Relaxed structures: Nb6MoRu

In Nb6MoRu, one Ru atom in 4 was replaced by Ir or Au. All runs used one cell of 32 atoms, in which the atoms and the lattice relaxed.

Nb6MoRu (I4/mmm), relaxed in r2SCAN+SOC:
{"group": "I4/mmm", "cell": {"a": 4.567, "c": 13.092}, "sites": [["Mo", "2a", 0, 0, 0], ["Nb", "4e", 0, 0, 0.2482], ["Nb", "8g", 0, 0.5, 0.1211], ["Ru", "2b", 0, 0, 0.5]]}

Nb6MoRu (I4/mmm), relaxed in HSE06:
{"group": "I4/mmm", "cell": {"a": 4.541, "c": 13.077}, "sites": [["Mo", "2a", 0, 0, 0], ["Nb", "4e", 0, 0, 0.2478], ["Nb", "8g", 0, 0.5, 0.1206], ["Ru", "2b", 0, 0, 0.5]]}

Nb6MoRu (I4/mmm), relaxed in HSE12s:
{"group": "I4/mmm", "cell": {"a": 4.534, "c": 13.092}, "sites": [["Mo", "2a", 0, 0, 0], ["Nb", "4e", 0, 0, 0.2478], ["Nb", "8g", 0, 0.5, 0.1202], ["Ru", "2b", 0, 0, 0.5]]}

Ir substituting for Ru in Nb6MoRu (I4/mmm), 1 in 4, relaxed in r2SCAN:
{"group": "I4/mmm", "cell": {"a": 6.461, "c": 26.191}, "sites": [["Ir", "2b", 0, 0, 0.5], ["Mo", "4c", 0, 0.5, 0], ["Mo", "4e", 0, 0, 0.2501], ["Nb", "4e", 0, 0, 0.1263], ["Nb", "4e", 0, 0, 0.3745], ["Nb", "8g", 0, 0.5, 0.1242], ["Nb", "16m", 0.2488, 0.2488, 0.0609], ["Nb", "16m", 0.2498, 0.2498, 0.3106], ["Ru", "2a", 0, 0, 0], ["Ru", "4d", 0, 0.5, 0.25]]}

Ir substituting for Ru in Nb6MoRu (I4/mmm), 1 in 4, relaxed in PBEsol:
{"group": "I4/mmm", "cell": {"a": 6.412, "c": 25.946}, "sites": [["Ir", "2b", 0, 0, 0.5], ["Mo", "4c", 0, 0.5, 0], ["Mo", "4e", 0, 0, 0.2502], ["Nb", "4e", 0, 0, 0.1263], ["Nb", "4e", 0, 0, 0.3746], ["Nb", "8g", 0, 0.5, 0.1243], ["Nb", "16m", 0.2488, 0.2488, 0.0611], ["Nb", "16m", 0.2498, 0.2498, 0.3108], ["Ru", "2a", 0, 0, 0], ["Ru", "4d", 0, 0.5, 0.25]]}

Ir substituting for Ru in Nb6MoRu (I4/mmm), 1 in 4, relaxed in r2SCAN+SOC:
{"group": "I4/mmm", "cell": {"a": 6.462, "c": 26.192}, "sites": [["Ir", "2b", 0, 0, 0.5], ["Mo", "4c", 0, 0.5, 0], ["Mo", "4e", 0, 0, 0.2501], ["Nb", "4e", 0, 0, 0.1263], ["Nb", "4e", 0, 0, 0.3745], ["Nb", "8g", 0, 0.5, 0.1242], ["Nb", "16m", 0.2488, 0.2488, 0.0609], ["Nb", "16m", 0.2498, 0.2498, 0.3106], ["Ru", "2a", 0, 0, 0], ["Ru", "4d", 0, 0.5, 0.25]]}

Ir substituting for Ru in Nb6MoRu (I4/mmm), 1 in 4, relaxed in HSE06:
{"group": "I4/mmm", "cell": {"a": 6.426, "c": 26.144}, "sites": [["Ir", "2b", 0, 0, 0.5], ["Mo", "4c", 0, 0.5, 0], ["Mo", "4e", 0, 0, 0.2501], ["Nb", "4e", 0, 0, 0.1265], ["Nb", "4e", 0, 0, 0.3744], ["Nb", "8g", 0, 0.5, 0.1241], ["Nb", "16m", 0.2487, 0.2487, 0.0607], ["Nb", "16m", 0.2497, 0.2497, 0.3103], ["Ru", "2a", 0, 0, 0], ["Ru", "4d", 0, 0.5, 0.25]]}

Ir substituting for Ru in Nb6MoRu (I4/mmm), 1 in 4, relaxed in HSE12s:
{"group": "I4/mmm", "cell": {"a": 6.417, "c": 26.167}, "sites": [["Ir", "2b", 0, 0, 0.5], ["Mo", "4c", 0, 0.5, 0], ["Mo", "4e", 0, 0, 0.2501], ["Nb", "4e", 0, 0, 0.1264], ["Nb", "4e", 0, 0, 0.3744], ["Nb", "8g", 0, 0.5, 0.1241], ["Nb", "16m", 0.2486, 0.2486, 0.0605], ["Nb", "16m", 0.2497, 0.2497, 0.3101], ["Ru", "2a", 0, 0, 0], ["Ru", "4d", 0, 0.5, 0.25]]}

Au substituting for Ru in Nb6MoRu (I4/mmm), 1 in 4, relaxed in r2SCAN:
{"group": "I4/mmm", "cell": {"a": 6.481, "c": 26.212}, "sites": [["Au", "2b", 0, 0, 0.5], ["Mo", "4c", 0, 0.5, 0], ["Mo", "4e", 0, 0, 0.2504], ["Nb", "4e", 0, 0, 0.1277], ["Nb", "4e", 0, 0, 0.3746], ["Nb", "8g", 0, 0.5, 0.1244], ["Nb", "16m", 0.2447, 0.2447, 0.0616], ["Nb", "16m", 0.2495, 0.2495, 0.3104], ["Ru", "2a", 0, 0, 0], ["Ru", "4d", 0, 0.5, 0.25]]}

Au substituting for Ru in Nb6MoRu (I4/mmm), 1 in 4, relaxed in PBEsol:
{"group": "I4/mmm", "cell": {"a": 6.434, "c": 25.939}, "sites": [["Au", "2b", 0, 0, 0.5], ["Mo", "4c", 0, 0.5, 0], ["Mo", "4e", 0, 0, 0.2505], ["Nb", "4e", 0, 0, 0.1276], ["Nb", "4e", 0, 0, 0.3747], ["Nb", "8g", 0, 0.5, 0.1244], ["Nb", "16m", 0.2448, 0.2448, 0.0618], ["Nb", "16m", 0.2495, 0.2495, 0.3107], ["Ru", "2a", 0, 0, 0], ["Ru", "4d", 0, 0.5, 0.25]]}

Au substituting for Ru in Nb6MoRu (I4/mmm), 1 in 4, relaxed in r2SCAN+SOC:
{"group": "I4/mmm", "cell": {"a": 6.48, "c": 26.214}, "sites": [["Au", "2b", 0, 0, 0.5], ["Mo", "4c", 0, 0.5, 0], ["Mo", "4e", 0, 0, 0.2504], ["Nb", "4e", 0, 0, 0.1277], ["Nb", "4e", 0, 0, 0.3746], ["Nb", "8g", 0, 0.5, 0.1244], ["Nb", "16m", 0.2448, 0.2448, 0.0616], ["Nb", "16m", 0.2495, 0.2495, 0.3104], ["Ru", "2a", 0, 0, 0], ["Ru", "4d", 0, 0.5, 0.25]]}

Au substituting for Ru in Nb6MoRu (I4/mmm), 1 in 4, relaxed in HSE06:
{"group": "I4/mmm", "cell": {"a": 6.445, "c": 26.184}, "sites": [["Au", "2b", 0, 0, 0.5], ["Mo", "4c", 0, 0.5, 0], ["Mo", "4e", 0, 0, 0.2504], ["Nb", "4e", 0, 0, 0.1279], ["Nb", "4e", 0, 0, 0.3745], ["Nb", "8g", 0, 0.5, 0.1244], ["Nb", "16m", 0.2443, 0.2443, 0.0615], ["Nb", "16m", 0.2494, 0.2494, 0.3102], ["Ru", "2a", 0, 0, 0], ["Ru", "4d", 0, 0.5, 0.25]]}

Au substituting for Ru in Nb6MoRu (I4/mmm), 1 in 4, relaxed in HSE12s:
{"group": "I4/mmm", "cell": {"a": 6.436, "c": 26.214}, "sites": [["Au", "2b", 0, 0, 0.5], ["Mo", "4c", 0, 0.5, 0], ["Mo", "4e", 0, 0, 0.2504], ["Nb", "4e", 0, 0, 0.1279], ["Nb", "4e", 0, 0, 0.3744], ["Nb", "8g", 0, 0.5, 0.1244], ["Nb", "16m", 0.2441, 0.2441, 0.0613], ["Nb", "16m", 0.2495, 0.2495, 0.3099], ["Ru", "2a", 0, 0, 0], ["Ru", "4d", 0, 0.5, 0.25]]}
